Relaxed structures: Zr12S6Se17Cl

A second Cl atom was put on Se sites at different distances from the first, in Cl-doped Zr2SSe3. All runs used one cell of 36 atoms, in which the atoms and the in-plane lattice relaxed.

A sheet of Zr12S6Se17Cl, relaxed in PBEsol:
36
Lattice="0 -12.8037 0 11.0867 6.4019 0 0 0 16.2259" pbc="T T F"
Se 1.813 -8.032 6.513
Se 5.518 -8.022 6.481
Se 0 -4.776 6.499
Se 3.696 -4.798 6.474
Se 7.423 -4.817 6.531
Se 1.851 -1.569 6.504
Se 5.569 -1.62 6.481
Se 9.274 -1.63 6.513
Se 3.663 1.585 6.531
Se 7.391 1.604 6.474
Se 9.236 4.833 6.504
Cl 0 -11.195 6.712
Zr 3.683 -9.06 8.132
Zr 1.852 -5.854 8.102
Zr 5.516 -5.896 8.102
Zr 3.719 -2.677 8.089
Zr 7.403 -2.659 8.132
Zr 0 -2.635 8.119
Zr 5.571 0.506 8.102
Zr 9.235 0.547 8.102
Zr 7.368 3.725 8.089
Zr 0 -8.958 8.205
Zr 9.149 -5.935 8.204
Zr 1.937 0.466 8.204
S 7.36 -6.954 9.546
S 0 -6.896 9.547
S 3.691 -6.929 9.507
S 3.727 -0.552 9.546
S 0 -0.52 9.519
S 7.396 -0.527 9.507
Se 1.839 -10.152 9.735
Se 9.247 -3.751 9.735
Se 1.855 -3.742 9.707
Se 5.536 -3.75 9.71
Se 5.551 2.652 9.71
Se 9.232 2.66 9.707

A sheet of Zr12S6Se17Cl, relaxed in r2SCAN:
36
Lattice="0 -13.0495 0 11.2999 6.5247 0 0 0 16.2259" pbc="T T F"
Se 1.846 -8.19 6.531
Se 5.628 -8.174 6.498
Se 0 -4.869 6.519
Se 3.767 -4.89 6.491
Se 9.454 -1.665 6.531
Se 1.885 -1.596 6.522
Se 5.672 -1.65 6.498
Se 7.532 1.635 6.491
Se 9.415 4.928 6.522
Se 7.57 -4.908 6.552
Se 3.73 1.616 6.552
Cl 0 -11.409 6.725
Zr 3.755 -9.234 8.131
Zr 1.89 -5.968 8.096
Zr 5.621 -6.007 8.097
Zr 0 -2.687 8.118
Zr 3.789 -2.729 8.086
Zr 7.545 -2.71 8.131
Zr 5.679 0.517 8.097
Zr 9.41 0.557 8.096
Zr 7.511 3.796 8.086
Zr 0 -9.12 8.215
Zr 9.318 -6.055 8.212
Zr 1.981 0.47 8.212
S 3.763 -7.062 9.487
S 7.504 -7.087 9.532
S 0 -7.031 9.533
S 3.796 -0.562 9.532
S 0 -0.531 9.502
S 7.537 -0.537 9.487
Se 1.876 -10.345 9.717
Se 1.89 -3.815 9.686
Se 5.642 -3.82 9.69
Se 9.424 -3.821 9.717
Se 5.658 2.704 9.69
Se 9.41 2.71 9.686

A sheet of Zr6S3Se8Cl, close pair, relaxed in PBEsol:
36
Lattice="0.0009 -12.7404 0 11.0622 6.3695 0 0 0 16.2259" pbc="T T F"
Se 5.558 -1.622 6.414
Se 7.399 1.576 6.438
Se 9.209 4.806 6.446
Se 5.477 -8.012 6.475
Se 0.036 -4.778 6.498
Se 3.645 -4.804 6.473
Se 7.382 -4.807 6.491
Se 9.293 -1.65 6.509
Se 1.849 -1.546 6.475
Se 3.65 1.613 6.515
Cl 0.008 -11.095 6.713
Cl 1.805 -8.001 6.706
Zr 5.491 -5.883 8.1
Zr 7.353 -2.651 8.093
Zr 3.731 -2.644 8.051
Zr 5.59 0.481 8.06
Zr 9.213 0.545 8.103
Zr 7.383 3.706 8.06
Zr 11.041 3.784 8.079
Zr 3.777 -9.081 8.201
Zr 9.108 -5.906 8.166
Zr 1.841 -5.734 8.185
Zr 1.945 0.462 8.199
Zr 10.961 -2.586 8.288
S 3.667 -6.906 9.519
S 7.35 -6.913 9.537
S 3.733 -0.552 9.531
S 7.376 -0.519 9.507
S 11.057 5.863 9.508
S 0.004 -6.87 9.574
Se 1.838 -10.094 9.732
Se 1.851 -3.675 9.719
Se 5.528 -3.716 9.701
Se 5.578 2.622 9.736
Se 9.218 2.665 9.702
Se 9.188 -3.738 9.771

A sheet of Zr6S3Se8Cl, close pair, relaxed in r2SCAN:
36
Lattice="0.0004 -12.9884 0 11.277 6.4939 0 0 0 16.2259" pbc="T T F"
Se 5.663 -1.652 6.428
Se 5.583 -8.165 6.494
Se 0.037 -4.874 6.519
Se 3.716 -4.898 6.494
Se 7.531 -4.9 6.514
Se 9.477 -1.684 6.525
Se 1.883 -1.575 6.495
Se 3.715 1.648 6.539
Se 7.541 1.607 6.455
Se 9.391 4.902 6.463
Cl 0.007 -11.308 6.726
Cl 1.837 -8.158 6.715
Zr 3.806 -2.695 8.046
Zr 5.6 -5.993 8.095
Zr 7.495 -2.698 8.09
Zr 5.698 0.493 8.052
Zr 9.388 0.554 8.096
Zr 7.528 3.778 8.056
Zr 11.251 3.854 8.077
Zr 3.858 -9.258 8.208
Zr 9.279 -6.029 8.173
Zr 1.878 -5.838 8.189
Zr 1.99 0.464 8.207
Zr 11.168 -2.633 8.302
S 3.739 -7.041 9.499
S 7.494 -7.046 9.521
S 3.803 -0.564 9.516
S 7.516 -0.528 9.485
S 11.272 5.973 9.489
S 0.004 -7.009 9.558
Se 1.874 -10.289 9.711
Se 5.636 -3.786 9.68
Se 1.887 -3.749 9.7
Se 5.684 2.675 9.719
Se 9.395 2.714 9.68
Se 9.369 -3.806 9.756

A sheet of Zr6S3Se8Cl, middle pair, spin-polarized, relaxed in PBEsol:
36
Lattice="0.0151 -12.7652 0 11.0419 6.3695 0 0 0 16.2259" pbc="T T F"
Se 1.856 -1.571 6.444
Se 5.554 -1.593 6.448
Se 9.246 -1.63 6.448
Se 1.855 -8.031 6.511
Se 0.033 -4.773 6.459
Se 3.73 -4.805 6.468
Se 7.372 -4.83 6.523
Se 3.653 1.616 6.527
Se 7.367 1.629 6.472
Se 9.163 4.782 6.504
Cl 5.519 -8.005 6.678
Cl 11.039 -4.806 6.683
Zr 1.87 -5.844 8.096
Zr 0.032 -2.645 8.078
Zr 3.71 -2.637 8.058
Zr 7.388 -2.623 8.09
Zr 5.556 0.508 8.108
Zr 9.225 0.518 8.07
Zr 3.593 -9.096 8.204
Zr 9.11 -5.945 8.192
Zr 5.498 -5.772 8.184
Zr 11.017 -2.564 8.163
Zr 1.909 0.426 8.17
Zr 7.42 3.647 8.177
S 3.697 -6.919 9.523
S 3.703 -0.556 9.543
S 0 -0.522 9.514
S 7.377 -0.535 9.509
S 11.043 -0.515 9.535
S 7.328 -6.946 9.555
Se 1.805 -10.14 9.743
Se 1.845 -3.724 9.691
Se 5.523 -3.699 9.734
Se 9.218 -3.74 9.713
Se 5.521 2.649 9.732
Se 9.231 2.624 9.728

A sheet of Zr6S3Se8Cl, middle pair, spin-polarized, relaxed in r2SCAN:
36
Lattice="0.0119 -13.0085 0 11.2613 6.494 0 0 0 16.2259" pbc="T T F"
Se 1.89 -8.187 6.531
Se 0.029 -4.865 6.477
Se 3.801 -4.9 6.486
Se 7.516 -4.921 6.545
Se 9.427 -1.664 6.468
Se 1.888 -1.598 6.462
Se 5.66 -1.626 6.465
Se 7.509 1.663 6.49
Se 9.344 4.878 6.522
Se 3.724 1.651 6.551
Cl 5.627 -8.159 6.686
Cl 11.258 -4.89 6.695
Zr 1.906 -5.956 8.089
Zr 0.03 -2.696 8.073
Zr 3.778 -2.688 8.053
Zr 7.532 -2.671 8.09
Zr 5.667 0.52 8.105
Zr 9.4 0.527 8.061
Zr 3.659 -9.271 8.215
Zr 9.281 -6.06 8.2
Zr 5.605 -5.87 8.187
Zr 11.235 -2.601 8.17
Zr 1.957 0.429 8.176
Zr 7.576 3.717 8.18
S 7.474 -7.074 9.54
S 3.768 -7.047 9.502
S 3.776 -0.564 9.526
S 0.002 -0.533 9.491
S 7.522 -0.542 9.488
S 11.259 -0.523 9.516
Se 1.842 -10.329 9.73
Se 1.88 -3.795 9.668
Se 5.631 -3.77 9.72
Se 9.4 -3.806 9.694
Se 5.634 2.703 9.713
Se 9.412 2.679 9.71

A sheet of Zr6S3Se8Cl, far pair, relaxed in PBEsol:
36
Lattice="0 -12.7433 0 11.0638 6.3717 0 0 0 16.2259" pbc="T T F"
Se 7.376 1.587 6.421
Se 1.804 -7.959 6.513
Se 5.515 -7.951 6.472
Se 0.037 -4.776 6.492
Se 7.376 -4.814 6.521
Se 1.884 -1.587 6.513
Se 5.521 -1.641 6.478
Se 9.231 -1.641 6.478
Se 3.651 1.596 6.492
Se 9.237 4.792 6.472
Cl 0.002 -11.148 6.655
Cl 3.686 -4.776 6.655
Zr 3.687 -9.007 8.116
Zr 0.001 -2.635 8.116
Zr 7.376 -2.648 8.13
Zr 5.571 0.534 8.073
Zr 9.181 0.534 8.073
Zr 7.376 3.698 8.061
Zr 1.766 -5.878 8.175
Zr 5.586 -5.912 8.168
Zr 9.166 -5.912 8.168
Zr 3.722 -2.576 8.164
Zr 11.03 -2.576 8.164
Zr 1.922 0.494 8.175
S 3.682 -6.88 9.517
S 0.006 -0.509 9.517
S 7.376 -0.509 9.509
S 7.376 -6.921 9.561
S 3.716 -0.513 9.559
S 11.036 -0.513 9.559
Se 1.833 -10.097 9.718
Se 1.855 -3.725 9.718
Se 5.522 -3.732 9.733
Se 9.229 -3.732 9.733
Se 5.543 2.647 9.701
Se 9.209 2.647 9.701

A sheet of Zr6S3Se8Cl, far pair, relaxed in r2SCAN:
36
Lattice="0 -12.99 0 11.2782 6.495 0 0 0 16.2259" pbc="T T F"
Se 7.519 1.617 6.436
Se 1.84 -8.114 6.534
Se 5.62 -8.1 6.488
Se 0.045 -4.869 6.512
Se 7.519 -4.905 6.546
Se 5.626 -1.675 6.493
Se 9.412 -1.675 6.493
Se 1.919 -1.619 6.534
Se 3.715 1.626 6.512
Se 9.418 4.89 6.488
Cl 0.002 -11.361 6.668
Cl 3.758 -4.866 6.668
Zr 3.762 -9.185 8.116
Zr 7.519 -2.693 8.131
Zr 5.68 0.55 8.061
Zr 9.357 0.55 8.061
Zr 7.519 3.774 8.053
Zr 11.276 3.805 8.116
Zr 1.792 -6.006 8.182
Zr 5.699 -6.028 8.173
Zr 9.339 -6.028 8.173
Zr 3.798 -2.62 8.173
Zr 11.24 -2.62 8.173
Zr 1.968 0.489 8.182
S 3.755 -7.016 9.499
S 7.519 -7.049 9.546
S 0.004 -0.521 9.499
S 3.788 -0.527 9.549
S 7.519 -0.513 9.486
S 11.249 -0.527 9.549
Se 1.868 -10.294 9.692
Se 1.891 -3.799 9.692
Se 5.633 -3.801 9.717
Se 9.404 -3.801 9.717
Se 5.654 2.698 9.68
Se 9.383 2.698 9.68
